Relaxed structures: Ca2ScTaO6

In Ca2ScTaO6, every Ta atom was replaced by V, Nb or Sb. Each began in the structure of Ca2ScTaO6, and the atoms and the lattice relaxed within its symmetry.

Ca2ScVO6 (P4/mmm), unstable to distortion according to a learned potential, relaxed in PBEsol (VASP):
{"group": "P4/mmm", "cell": {"a": 3.914, "c": 7.702}, "sites": [["Ca", "2h", 0.5, 0.5, 0.2328], ["O", "2e", 0, 0.5, 0.5], ["O", "2f", 0, 0.5, 0], ["O", "2g", 0, 0, 0.2694], ["Sc", "1a", 0, 0, 0], ["V", "1b", 0, 0, 0.5]]}

Ca2ScSbO6 (P4/mmm), unstable to distortion according to a learned potential, relaxed in PBEsol (VASP):
{"group": "P4/mmm", "cell": {"a": 3.992, "c": 7.988}, "sites": [["Ca", "2h", 0.5, 0.5, 0.211], ["O", "2e", 0, 0.5, 0.5], ["O", "2f", 0, 0.5, 0], ["O", "2g", 0, 0, 0.2593], ["Sb", "1b", 0, 0, 0.5], ["Sc", "1a", 0, 0, 0]]}
